Monoclinic MoAlOCl4 from first principles

MoAlOCl4 was built from MoTlOCl4 (C2) by replacing Tl by Al.

Structure relaxed by r2SCAN+rVV10 in a DFT program. Relaxed separately: rVV10.

Computing times, on virtual CPUs of a shared AMD EPYC server
Method | k-points | One run
r2SCAN+rVV10 | 11×11×6 | 1.8 min on 2 CPUs
rVV10 | 11×11×6 | 3.2 min on 2 CPUs
r2SCAN | 11×11×6 | 84 s on 2 CPUs
HSE06 | 10×10×6 | 1.8 min on 16 CPUs
PBEsol+DMFT (w2dynamics) | 10×10×6 | not given
One run is the wall time to compute the 7-atom cell from scratch, at fixed geometry with those k-points, plus any analysis of its bands, orbitals and charges, which differs between methods. DMFT's k-points and times are for primitive cells, which can have fewer atoms, and one run covers its bands and all the iterations of its loop.

An atom moved by 1.6 Å as the cell relaxed, so its bonds may not be those that it was built with. A machine-learned potential finds that this structure, once disturbed, distorts and gains at least 129 meV per atom. r2SCAN+rVV10 tends to overstate a metal's moments. The density of states is a broadened average over interpolated bands, and can be 20% or more from the value at the Fermi level itself. Bulk MoAlOCl4 was computed with parallel spins. At its relaxed geometry under rVV10, the lower of two antiparallel starts ends within 15 meV per magnetic atom, so the true order is left open. That test may not hold for r2SCAN+rVV10, which finds much larger moments.

{"space_group": "C2/m (No. 12)", "abc_angstrom": [11.936, 3.754, 7.056], "angles": [90, 107, 90], "sites": [["O", "2d", 0, 0.5, 0.5], ["Cl", "4i", 0.139, 0, 0.3026], ["Cl", "4i", 0.1375, 0, 0.8345], ["Mo", "2c", 0, 0, 0.5], ["Al", "2a", 0, 0, 0]]}

Property | Method and value
Formation energy (eV/atom) | r2SCAN+rVV10 gives −1.388
Spin moment per atom (μB) | r2SCAN+rVV10 gives 0.12, rVV10 gives 0.01
Volume per atom (Å³) | r2SCAN+rVV10 gives 21.60
Density of states at E_F (states/eV per atom) | r2SCAN+rVV10 gives 0.29, rVV10 gives 0.41

It has no band gap in r2SCAN+rVV10, and the states at the Fermi level are mainly Mo d and Al p. It has none in HSE06 either. With 14×14×8 k-points in place of 11×11×6, r2SCAN+rVV10 gives a spin moment per atom of 0.07 μB. Dynamical mean-field theory (PBEsol+DMFT in w2dynamics; U = 3.7 eV and J = 0.53 eV on Mo d; a static U of 4 eV on Cl p and 8 eV on O p) describes the paramagnet at 600 K. Such results depend on U and J, and some true Mott insulators stay metals. The paramagnet is a Fermi liquid. It has a mass enhancement of 1.6 and no large unscreened d moment.